KAgCO3 (Pcca)

The starting structure is a calculated one from the Materials Cloud three-dimensional crystals database, as copied in the data set Massive Atomic Diversity.

How was it computed?
VASP relaxed the cell in r2SCAN, with PBE PAW potentials (C, O, K_sv, Ag), a 520 eV cutoff, Gaussian smearing of 0.02 eV. A copy was also relaxed with PBEsol (VASP) and the machine-learned potential SevenNet-0+D3(BJ).

Computing times, on virtual CPUs of a shared Intel Xeon server
Method | k-points | One run
r2SCAN (VASP) | 4×4×2 | 4.8 min on 4 CPUs
PBEsol (VASP) | 4×4×2 | 3.8 min on 2 CPUs
r2SCAN-L (VASP) | 4×4×2 | 3.3 min on 6 CPUs
revTPSS (VASP) | 4×4×2 | 3.9 min on 6 CPUs
DD-RSH-CAM (VASP) | 2×2×1 | 2.3 min on 16 CPUs
HSE06 (VASP) | 2×2×1 | 92 s on 16 CPUs
SevenNet-0+D3(BJ) | n/a | under 1 s on 1 CPU
One run is the wall time to compute the 24-atom cell from scratch, at fixed geometry with those k-points, plus any analysis of its bands, orbitals and charges, which differs between methods. One run of DD-RSH-CAM (VASP) leaves out the run for its permittivity.

The formation energy's elemental references include diamond-cubic C.

Where are the atoms?
data_KAgCO3
_symmetry_space_group_name_H-M 'Pcca'
_symmetry_Int_Tables_number 54
_cell_length_a 5.685
_cell_length_b 10.299
_cell_length_c 5.875
_cell_angle_alpha 90
_cell_angle_beta 90
_cell_angle_gamma 90
loop_
_atom_site_label
_atom_site_fract_x
_atom_site_fract_y
_atom_site_fract_z
C1 0 0.7455 0.25
O1 0 0.6213 0.25
O2 0.3562 0.1941 0.1145
K1 0 0.3618 0.25
Ag1 0.25 0 0.1337

What is known of its stability?
At 0 K, PBEsol finds no imaginary vibration at the zone centre.

What does the calculation predict?
Formation energy (eV/atom): r2SCAN gives −1.448, PBEsol gives −1.367, SevenNet-0+D3(BJ) gives −1.380
Mean static permittivity: PBEsol gives 6.6
Bulk modulus (GPa): PBEsol gives 37, SevenNet-0+D3(BJ) gives 35
Mean electronic permittivity: PBEsol gives 3.60
Shear modulus (GPa): PBEsol gives 18, SevenNet-0+D3(BJ) gives 16